Relaxed structures: Sr3Sc2Cu2O5Se2

In Sr3Sc2Cu2O5Se2, one Se atom in 4 was replaced by S, Sb or Bi. All runs used one cell of 28 atoms, in which the atoms and the lattice relaxed.

S substituting for Se in Sr3Sc2Cu2O5Se2 (I4/mmm), 1 in 4, relaxed in r2SCAN:
28
Lattice="-4.0942 4.0942 0 -4.0942 -4.0942 0 2.0471 2.0471 13.2385" pbc="T T T"
Sr 0 0 0.003
Sc -2.047 -2.047 1.955
Sc -2.047 2.047 1.956
O -4.094 -2.05 2.216
O -6.144 0 2.216
O -2.045 0 2.216
O -4.094 2.05 2.216
Sr -4.094 0 3.701
Sr 0 0 3.745
Se -2.047 -2.047 5.212
Se -2.047 2.047 5.214
Cu -4.093 -1.903 6.679
Cu -5.998 0.001 6.679
Cu -2.191 -0.001 6.679
Cu -4.095 1.903 6.679
Se 0 0 7.998
S -4.094 0 8.097
Sr -2.047 -2.047 9.497
Sr -2.047 2.047 9.488
O -2.048 0.003 10.998
O -4.092 2.046 10.998
O -0.003 2.048 10.998
O -2.046 4.092 10.998
Sc -4.094 0 11.249
Sc 0 0 11.247
O -4.094 0 13.223
O 0 0 13.222
Sr -2.047 2.047 13.199

S substituting for Se in Sr3Sc2Cu2O5Se2 (I4/mmm), 1 in 4, relaxed in PBEsol:
28
Lattice="-4.069 4.069 0 -4.069 -4.069 0 2.0345 2.0345 13.0555" pbc="T T T"
Sr 0 0 0.011
Sc -2.035 -2.035 1.95
Sc -2.034 2.034 1.95
O -4.069 -2.038 2.211
O -6.107 0 2.211
O -2.031 0 2.211
O -4.069 2.038 2.211
Sr -4.069 0 3.675
Sr 0 0 3.724
Se -2.035 -2.035 5.144
Se -2.034 2.034 5.145
Cu -4.068 -1.896 6.587
Cu -5.965 0.001 6.587
Cu -2.173 -0.001 6.587
Cu -4.07 1.896 6.587
Se 0 0 7.879
S -4.069 0 7.979
Sr -2.035 -2.035 9.341
Sr -2.034 2.034 9.329
O -2.035 0.004 10.821
O -4.065 2.034 10.821
O -0.004 2.035 10.821
O -2.034 4.065 10.821
Sc -4.069 0 11.072
Sc 0 0 11.071
O -4.069 0 13.04
O 0 0 13.04
Sr -2.034 2.034 13.007

Sb substituting for Se in Sr3Sc2Cu2O5Se2 (I4/mmm), 1 in 4, relaxed in r2SCAN:
28
Lattice="-4.1065 4.1065 0 -4.1065 -4.1065 0 2.0532 2.0532 13.6309" pbc="T T T"
O -2.053 -2.053 0.044
Sr 0 0 0.045
O -2.053 2.053 0.022
Sr -4.106 0 0.074
Sc -2.053 -2.053 2.016
Sc -2.053 2.053 1.997
O -4.107 -2.052 2.244
O -6.159 -0.001 2.244
O -2.054 0.001 2.244
O -4.106 2.052 2.244
Sr -4.106 0 3.78
Sr 0 0 3.751
Se -2.053 -2.053 5.229
Se -2.053 2.053 5.23
Cu -4.108 -2.067 6.751
Cu -6.173 -0.002 6.751
Cu -2.04 0.002 6.751
Cu -4.105 2.067 6.751
Se 0 0 8.172
Sb -4.106 0 8.263
Sr -2.053 -2.053 9.934
Sr -2.053 2.053 9.941
O -2.045 -0.002 11.426
O 0.002 2.045 11.426
O -4.108 2.062 11.426
O -2.062 4.108 11.426
Sc -4.106 0 11.672
Sc 0 0 11.719

Sb substituting for Se in Sr3Sc2Cu2O5Se2 (I4/mmm), 1 in 4, relaxed in PBEsol:
28
Lattice="-4.0803 4.0803 0 -4.0803 -4.0803 0 2.0401 2.0401 13.4393" pbc="T T T"
O -2.04 -2.04 0.042
Sr 0 0 0.033
O -2.04 2.04 0.022
Sr -4.08 0 0.076
Sc -2.04 -2.04 2.009
Sc -2.04 2.04 1.99
O -4.081 -2.038 2.24
O -6.118 -0.001 2.24
O -2.042 0.001 2.24
O -4.079 2.038 2.24
Sr 0 0 3.722
Sr -4.08 0 3.76
Se -2.04 -2.04 5.169
Se -2.04 2.04 5.169
Cu -2 0.002 6.645
Cu -0.002 2 6.645
Cu -4.079 2.08 6.645
Cu -2.08 4.079 6.645
Sb -4.08 0 8.136
Se 0 0 8.082
Sr -2.04 -2.04 9.764
Sr -2.04 2.04 9.773
O -2.032 -0.003 11.242
O -4.083 2.048 11.242
O 0.003 2.032 11.242
O -2.048 4.083 11.242
Sc -4.08 0 11.485
Sc 0 0 11.53

Bi substituting for Se in Sr3Sc2Cu2O5Se2 (I4/mmm), 1 in 4, relaxed in r2SCAN:
28
Lattice="-4.1104 4.1104 0 -4.1103 -4.1103 0 2.0552 2.0552 13.7056" pbc="T T T"
O -2.055 2.055 0.038
O -2.055 -2.055 0.057
Sr -4.11 0 0.117
Sr 0 0 0.066
Sc -2.055 -2.055 2.032
Sc -2.055 2.055 2.015
O -4.111 -2.053 2.249
O -6.163 -0.001 2.249
O -2.058 0.001 2.249
O -4.11 2.053 2.249
Sr -4.11 0 3.807
Sr 0 0 3.756
Se -2.055 -2.055 5.23
Se -2.055 2.055 5.231
Cu -1.964 0.001 6.733
Cu -0.001 1.964 6.733
Cu -4.109 2.147 6.733
Cu -2.147 4.109 6.733
Se 0 0 8.241
Bi -4.11 0 8.288
Sr -2.055 -2.055 10.023
Sr -2.055 2.055 10.034
O -2.047 -0.003 11.508
O 0.003 2.047 11.508
O -4.114 2.063 11.508
O -2.063 4.114 11.508
Sc -4.11 0 11.767
Sc 0 0 11.809

Bi substituting for Se in Sr3Sc2Cu2O5Se2 (I4/mmm), 1 in 4, relaxed in PBEsol:
28
Lattice="-4.0849 4.0849 0 -4.0847 -4.0847 0 2.0423 2.0423 13.5195" pbc="T T T"
O -2.042 2.042 0.039
O -2.042 -2.042 0.058
Sr -4.085 0 0.129
Sr 0 0 0.059
Sc -2.042 -2.042 2.027
Sc -2.042 2.042 2.01
O -4.085 -2.039 2.245
O -6.124 -0.001 2.245
O -2.046 0.001 2.245
O -4.084 2.039 2.245
Sr 0 0 3.727
Sr -4.085 0 3.79
Se -2.042 -2.042 5.169
Se -2.042 2.042 5.17
Cu -1.928 0.001 6.626
Cu -0.001 1.928 6.626
Cu -4.084 2.157 6.626
Cu -2.157 4.084 6.626
Se 0 0 8.149
Bi -4.085 0 8.162
Sr -2.042 -2.042 9.86
Sr -2.042 2.042 9.875
O -2.035 -0.004 11.328
O 0.004 2.035 11.328
O -4.089 2.05 11.328
O -2.05 4.089 11.328
Sc -4.085 0 11.588
Sc 0 0 11.628
